Relaxed structures: Ti6InBi

One point defect at a time was put into Ti6InBi: Ti vacancy (site 4 of 4); In-on-Ti antisite (site 4 of 4); Bi vacancy. The perfect cell has 32 atoms. Its lattice was held, and the atoms relaxed.

A neutral Ti vacancy (site 4 of 4) in Ti6InBi (Amm2), 32-atom cell, relaxed in r2SCAN:
31
Lattice="-4.7893 6.013 0 4.7893 6.013 0 0 0 -10.1357" pbc="T T T"
In 0.018 2.958 -10.008
In -0.018 8.971 -10.008
Bi -2.395 5.995 -8.282
Bi 2.395 5.983 -8.327
Ti 2.395 3.014 -8.163
Ti 2.395 8.984 -8.216
Ti -0.004 1.452 -7.503
Ti 0.007 4.408 -7.484
Ti 0.004 7.465 -7.503
Ti -0.007 10.421 -7.484
Ti -2.395 4.607 -5.752
Ti 2.395 4.552 -5.817
Ti 2.395 7.682 -5.821
Ti -0.001 3.049 -5.053
Ti 0.001 9.062 -5.053
In -0.009 0.062 -4.955
In 0.009 6.075 -4.955
Bi -2.395 3.048 -3.255
Bi -2.395 9.005 -3.322
Ti 2.395 6.024 -3.151
Ti -2.395 6.045 -3.135
Ti -0.014 1.574 -2.428
Ti -0.002 4.614 -2.428
Ti 0.014 7.587 -2.428
Ti 0.002 10.627 -2.428
Ti -2.395 4.42 -0.664
Ti 2.395 4.421 -0.708
Ti -2.395 7.381 -0.725
Ti 2.395 7.417 -0.715
Ti 0.006 5.98 -0.007
Ti -0.006 11.993 -0.007

A neutral Ti vacancy (site 4 of 4) in Ti6InBi (Amm2), 32-atom cell, relaxed in PBEsol:
31
Lattice="-4.741 5.9594 0 4.741 5.9594 0 0 0 -10.0524" pbc="T T T"
In 0.019 2.935 -9.926
In -0.019 8.895 -9.926
Bi 2.37 5.937 -8.258
Bi -2.37 5.948 -8.213
Ti 2.37 2.979 -8.091
Ti 2.37 8.918 -8.134
Ti 0 1.457 -7.434
Ti 0.006 4.375 -7.422
Ti 0 7.416 -7.434
Ti -0.006 10.335 -7.422
Ti 2.37 4.485 -5.778
Ti 2.37 7.612 -5.771
Ti -2.37 4.551 -5.708
Ti -0.002 3.02 -5.021
Ti 0.002 8.979 -5.021
In -0.009 0.059 -4.916
In 0.009 6.018 -4.916
Bi -2.37 8.917 -3.302
Bi -2.37 3.017 -3.228
Ti -2.37 5.98 -3.089
Ti 2.37 5.97 -3.116
Ti -0.016 1.55 -2.406
Ti 0 4.571 -2.406
Ti 0.016 7.509 -2.406
Ti 0 10.53 -2.406
Ti -2.37 4.391 -0.661
Ti 2.37 4.399 -0.712
Ti -2.37 7.317 -0.729
Ti 2.37 7.349 -0.713
Ti 0.003 5.927 -0.011
Ti -0.003 11.887 -0.011

A neutral In-on-Ti antisite (site 4 of 4) in Ti6InBi (Amm2), 32-atom cell, relaxed in r2SCAN:
32
Lattice="-4.7893 6.013 0 4.7893 6.013 0 0 0 -10.1357" pbc="T T T"
In 0.015 2.967 -10.008
In -0.015 8.98 -10.008
Bi -2.395 5.888 -8.398
Bi 2.395 5.969 -8.318
Ti 2.395 8.937 -8.236
Ti -2.395 8.995 -8.157
Ti -0.004 1.407 -7.541
Ti 0.015 4.392 -7.504
Ti 0.004 7.42 -7.541
Ti -0.015 10.405 -7.504
Ti -2.395 4.599 -5.765
Ti 2.395 4.56 -5.799
Ti 2.395 7.706 -5.834
In -2.395 7.528 -5.737
Ti -0.017 3.068 -5.083
Ti 0.017 9.081 -5.083
In 0.068 6.048 -4.944
In 4.721 6.048 -4.944
Bi -2.395 3.061 -3.275
Bi 2.395 3.088 -3.173
Ti -2.395 6.04 -3.087
Ti 2.395 6.079 -3.127
Ti -0.03 1.603 -2.406
Ti -0.015 4.644 -2.425
Ti 0.03 7.616 -2.406
Ti 0.015 10.657 -2.425
Ti -2.395 4.369 -0.713
Ti -2.395 7.414 -0.689
Ti 2.395 7.406 -0.717
Ti 2.395 4.441 -0.645
Ti 0.007 6 -0.028
Ti -0.007 12.013 -0.028

A neutral In-on-Ti antisite (site 4 of 4) in Ti6InBi (Amm2), 32-atom cell, relaxed in PBEsol:
32
Lattice="-4.741 5.9594 0 4.741 5.9594 0 0 0 -10.0524" pbc="T T T"
In 0.017 2.946 -9.93
In -0.017 8.906 -9.93
Bi -2.37 5.842 -8.327
Bi 2.37 5.92 -8.245
Ti 2.37 8.869 -8.159
Ti -2.37 8.91 -8.099
Ti -0.003 1.413 -7.476
Ti 0.003 7.373 -7.476
Ti 0.011 4.35 -7.443
Ti -0.011 10.31 -7.443
Ti 2.37 4.494 -5.756
Ti 2.37 7.635 -5.783
Ti -2.37 4.542 -5.727
In -2.37 7.451 -5.687
Ti -0.019 3.037 -5.041
Ti 0.019 8.996 -5.041
In 0.071 5.989 -4.906
In 4.67 5.989 -4.906
Bi -2.37 3.031 -3.246
Bi 2.37 3.06 -3.147
Ti -2.37 5.985 -3.063
Ti 2.37 6.023 -3.095
Ti -0.029 1.572 -2.383
Ti -0.015 4.604 -2.401
Ti 0.029 7.532 -2.383
Ti 0.015 10.563 -2.401
Ti -2.37 4.346 -0.71
Ti -2.37 7.343 -0.691
Ti 2.37 7.345 -0.709
Ti 2.37 4.428 -0.65
Ti 0.006 5.95 -0.025
Ti -0.006 11.909 -0.025

A neutral Bi vacancy in Ti6InBi (Amm2), 32-atom cell, relaxed in r2SCAN:
{"group": "Cmm2", "cell": {"a": 9.579, "b": 12.026, "c": 10.136}, "sites": [["Bi", "2a", 0, 0, 0.8199], ["Bi", "4e", 0, 0.2501, 0.3213], ["In", "4c", 0.25, 0.25, 0.9874], ["In", "4d", 0.2493, 0, 0.4896], ["Ti", "2a", 0, 0, 0.3133], ["Ti", "2b", 0, 0.5, 0.3122], ["Ti", "4c", 0.25, 0.25, 0.5023], ["Ti", "4d", 0.2483, 0.5, 0.993], ["Ti", "4e", 0, 0.1247, 0.0703], ["Ti", "4e", 0, 0.1283, 0.5722], ["Ti", "4e", 0, 0.2474, 0.8145], ["Ti", "4e", 0, 0.3776, 0.0639], ["Ti", "4e", 0, 0.3779, 0.5711], ["Ti", "8f", 0.2437, 0.3768, 0.7408], ["Ti", "8f", 0.2487, 0.3785, 0.238]]}

A neutral Bi vacancy in Ti6InBi (Amm2), 32-atom cell, relaxed in PBEsol:
{"group": "Cmm2", "cell": {"a": 9.482, "b": 11.919, "c": 10.052}, "sites": [["Bi", "2a", 0, 0, 0.8199], ["Bi", "4e", 0, 0.2501, 0.3216], ["In", "4c", 0.25, 0.25, 0.9873], ["In", "4d", 0.2484, 0, 0.4891], ["Ti", "2a", 0, 0, 0.3118], ["Ti", "2b", 0, 0.5, 0.3118], ["Ti", "4c", 0.25, 0.25, 0.5041], ["Ti", "4d", 0.2482, 0.5, 0.9931], ["Ti", "4e", 0, 0.1243, 0.0703], ["Ti", "4e", 0, 0.1298, 0.5733], ["Ti", "4e", 0, 0.2482, 0.8133], ["Ti", "4e", 0, 0.3783, 0.0642], ["Ti", "4e", 0, 0.3784, 0.5724], ["Ti", "8f", 0.244, 0.3766, 0.7409], ["Ti", "8f", 0.2486, 0.3791, 0.2368]]}
